Relaxed structures: AlGa2As3

In AlGa2As3, every As atom was replaced by N, P or Sb. Each began in the structure of AlGa2As3, and the atoms and the lattice relaxed within its symmetry.

AlGa2P3 (P3m1), relaxed in r2SCAN (VASP):
{"group": "P3m1", "cell": {"a": 3.86, "c": 9.45}, "sites": [["Al", "1a", 0, 0, 0.667], ["Ga", "1b", "1/3", "2/3", 0.0004], ["Ga", "1c", "2/3", "1/3", 0.3329], ["P", "1a", 0, 0, 0.4166], ["P", "1b", "1/3", "2/3", 0.7498], ["P", "1c", "2/3", "1/3", 0.0834]]}

AlGa2P3 (P3m1), held on the lattice of AlGa2As3, relaxed in r2SCAN (VASP):
{"group": "P3m1", "cell": {"a": 4.011, "c": 9.823}, "sites": [["Al", "1a", 0, 0, 0.6671], ["Ga", "1b", "1/3", "2/3", 0], ["Ga", "1c", "2/3", "1/3", 0.3331], ["P", "1a", 0, 0, 0.417], ["P", "1b", "1/3", "2/3", 0.7493], ["P", "1c", "2/3", "1/3", 0.0834]]}

AlGa2P3 (P3m1), held on the lattice of AlGa2As3, relaxed in PBEsol (VASP):
{"group": "P3m1", "cell": {"a": 4.01, "c": 9.818}, "sites": [["Al", "1a", 0, 0, 0.667], ["Ga", "1b", "1/3", "2/3", 0.0003], ["Ga", "1c", "2/3", "1/3", 0.3329], ["P", "1a", 0, 0, 0.4165], ["P", "1b", "1/3", "2/3", 0.7499], ["P", "1c", "2/3", "1/3", 0.0834]]}
